Relaxed structures: LaH3O3

One point defect at a time was put into LaH3O3: H vacancy; O vacancy; La vacancy. The perfect cell has 28 atoms. Its lattice was held, and the atoms relaxed.

LaH3O3 (P63/m), relaxed in r2SCAN:
{"group": "P6_3/m", "cell": {"a": 6.552, "c": 3.84}, "sites": [["H", "6h", 0.1326, 0.8562, 0.75], ["La", "2c", "1/3", "2/3", 0.25], ["O", "6h", 0.0819, 0.6906, 0.75]]}

LaH3O3 (P63/m), relaxed in PBEsol:
{"group": "P6_3/m", "cell": {"a": 6.493, "c": 3.79}, "sites": [["H", "6h", 0.1379, 0.2785, 0.75], ["La", "2c", "1/3", "2/3", 0.25], ["O", "6h", 0.0813, 0.6912, 0.75]]}

A neutral H vacancy in LaH3O3 (P63/m), 28-atom cell, spin-polarized, relaxed in r2SCAN:
27
Lattice="6.5516 0 0 -3.2758 5.6738 0 0 0 7.6808" pbc="T T T"
O 1.741 3.924 0.948
H -0.058 1.575 0.988
La 3.256 1.895 0.953
O -0.749 2.246 0.97
H -1.9 4.903 1.009
O -0.987 5.206 0.982
H 2.014 4.842 1.051
O 4.272 0.497 2.88
H 1.326 0.806 2.88
H 5.192 0.779 2.88
O 1.536 1.745 2.88
O 4.07 3.358 2.88
La 0.055 3.802 2.88
H 2.014 4.842 4.709
H -0.058 1.575 4.773
La 3.256 1.895 4.808
O -0.749 2.246 4.79
O 1.741 3.924 4.813
H -1.9 4.903 4.752
O -0.987 5.206 4.779
O 4.224 0.478 6.721
H 5.154 0.729 6.721
H 1.289 0.831 6.721
O 1.525 1.765 6.721
O 4.017 3.457 6.721
La -0.011 3.802 6.721
H 3.31 4.111 6.721

A neutral H vacancy in LaH3O3 (P63/m), 28-atom cell, spin-polarized, relaxed in PBEsol:
27
Lattice="6.4931 0 0 -3.2466 5.6232 0 0 0 7.5798" pbc="T T T"
O -0.734 2.207 0.94
O 1.728 3.899 0.937
H 0.002 1.567 0.966
La 3.231 1.891 0.951
H -1.906 4.819 0.998
O -0.993 5.163 0.978
H 1.954 4.831 1.122
O 4.255 0.469 2.842
H 1.353 0.75 2.842
H 5.16 0.834 2.842
O 1.505 1.714 2.842
O 4.051 3.284 2.842
La 0.021 3.745 2.842
H 1.954 4.831 4.563
H 0.002 1.567 4.719
La 3.231 1.891 4.734
O -0.734 2.207 4.745
O 1.728 3.899 4.748
H -1.906 4.819 4.687
O -0.993 5.163 4.707
O 4.171 0.48 6.632
H 1.306 0.811 6.632
H 5.104 0.762 6.632
O 1.507 1.765 6.632
O 3.985 3.442 6.632
La -0.01 3.783 6.632
H 3.24 4.073 6.632

A neutral O vacancy in LaH3O3 (P63/m), 28-atom cell, relaxed in r2SCAN:
27
Lattice="6.5516 0 0 -3.2758 5.6738 0 0 0 7.6808" pbc="T T T"
O 1.697 3.932 0.929
H -0.094 1.598 0.953
La 3.245 1.921 0.958
O -0.784 2.27 0.973
H -1.946 4.968 1.023
O -1.02 5.232 0.995
H 1.985 4.837 1.087
O 4.237 0.504 2.88
H 1.353 0.847 2.88
H 5.16 0.778 2.88
O 1.553 1.789 2.88
H 4.049 3.442 2.88
La 0.016 3.8 2.88
H 1.985 4.837 4.674
H -1.946 4.968 4.738
H -0.094 1.598 4.807
La 3.245 1.921 4.803
O -0.784 2.27 4.788
O 1.697 3.932 4.832
O -1.02 5.232 4.765
O 4.183 0.513 6.721
H 5.121 0.728 6.721
H 1.284 0.842 6.721
O 1.508 1.778 6.721
O 3.986 3.484 6.721
La -0.042 3.83 6.721
H 3.266 4.124 6.721

A neutral O vacancy in LaH3O3 (P63/m), 28-atom cell, relaxed in PBEsol:
27
Lattice="6.4931 0 0 -3.2466 5.6232 0 0 0 7.5798" pbc="T T T"
H -0.051 1.598 0.913
La 3.214 1.902 0.944
O 1.689 3.902 0.906
O -0.78 2.244 0.968
H -1.945 4.875 1.035
O -1.021 5.187 0.992
H 1.938 4.822 1.111
O 4.219 0.494 2.842
H 1.381 0.809 2.842
H 5.129 0.849 2.842
O 1.542 1.773 2.842
H 4.022 3.418 2.842
La 0.028 3.761 2.842
H 1.938 4.822 4.574
H -1.945 4.875 4.65
La 3.214 1.902 4.741
O -0.78 2.244 4.717
O -1.021 5.187 4.693
H -0.051 1.598 4.772
O 1.689 3.902 4.779
O 4.132 0.509 6.632
H 5.077 0.747 6.632
H 1.295 0.796 6.632
O 1.474 1.755 6.632
O 3.946 3.457 6.632
La -0.052 3.801 6.632
H 3.184 4.067 6.632

A neutral La vacancy in LaH3O3 (P63/m), 28-atom cell, spin-polarized, relaxed in r2SCAN:
{"group": "P-6", "cell": {"a": 6.552, "c": 7.681}, "sites": [["H", "3j", 0.5208, 0.0622, 0], ["H", "3k", 0.5006, 0.4263, 0.5], ["H", "6l", 0.2898, 0.144, 0.166], ["La", "1b", 0, 0, 0.5], ["La", "2h", "1/3", "2/3", 0.243], ["O", "3j", 0.043, 0.6272, 0], ["O", "3k", 0.0703, 0.6486, 0.5], ["O", "6l", 0.2756, 0.0295, 0.2539]]}

A neutral La vacancy in LaH3O3 (P63/m), 28-atom cell, spin-polarized, relaxed in PBEsol:
{"group": "P-6", "cell": {"a": 6.493, "c": 7.58}, "sites": [["H", "3j", 0.5171, 0.065, 0], ["H", "3k", 0.5115, 0.4412, 0.5], ["H", "6l", 0.2902, 0.1448, 0.1707], ["La", "1b", 0, 0, 0.5], ["La", "2h", "1/3", "2/3", 0.2446], ["O", "3j", 0.0405, 0.6249, 0], ["O", "3k", 0.0687, 0.6481, 0.5], ["O", "6l", 0.2783, 0.0257, 0.2582]]}
